Computed properties of YMnGa (P4/nmm)

YMnGa was built from YMnSi (P4/nmm) by replacing Si by Ga.

The geometry is from PBEsol (our DFT code, 420 eV cutoff) under symmetry constraints. Single-point runs followed with r2SCAN (VASP). Values from the machine-learned potential PET-OMat-S follow a separate relaxation.

Computing times, on virtual CPUs of a shared Intel Xeon (Granite Rapids) server
Method | k-points | One run
PBEsol (our DFT code) | 9×9×5 | 2.3 min on 1 CPU
r2SCAN (VASP) | 9×9×5 | not given
PET-OMat-S | n/a | under 1 s on 1 CPU
One run is the wall time to compute the 6-atom cell from scratch, at fixed geometry with those k-points, plus any analysis of its bands, orbitals and charges, which differs between methods.

The density of states is a broadened average over interpolated bands, and can be 20% or more from the value at the Fermi level itself. The formation energy's elemental references include antiferromagnetic fcc Mn. Bulk YMnGa was computed with parallel spins. At its relaxed geometry under PBEsol, the lower of two antiparallel starts ends within 15 meV per magnetic atom, so the true order is left open.

The crystal is tetragonal (P4/nmm). Its primitive cell in extended XYZ format, in Å:
6
Lattice="4.0778 0 0 0 4.0778 0 0 0 6.8284" pbc="T T T"
Ga 0 2.039 5.376
Ga 2.039 0 1.453
Mn 0 0 0
Mn 2.039 2.039 0
Y 2.039 0 4.614
Y 0 2.039 2.214

Formation energy (eV/atom): PBEsol gives −0.315, PET-OMat-S gives −0.334
Spin moment per atom (μB): PBEsol gives 0.78, r2SCAN gives 0.98
Volume per atom (Å³): PBEsol gives 18.92, PET-OMat-S gives 19.77
Bulk modulus (GPa): PBEsol gives 86, PET-OMat-S gives 63
Density of states at E_F (states/eV per atom): PBEsol gives 0.91, r2SCAN gives 0.64
Shear modulus (GPa): PBEsol gives 37, PET-OMat-S gives 30
Debye temperature from elasticity (K): PBEsol gives 302, PET-OMat-S gives 277

It has no band gap in PBEsol, and the states at the Fermi level are mainly Mn d and Y d.

At 0 K, PBEsol finds no imaginary vibration at the zone centre, though PET-OMat-S finds it unstable, with imaginary vibration in a supercell of 48 atoms (down to 25i cm⁻¹).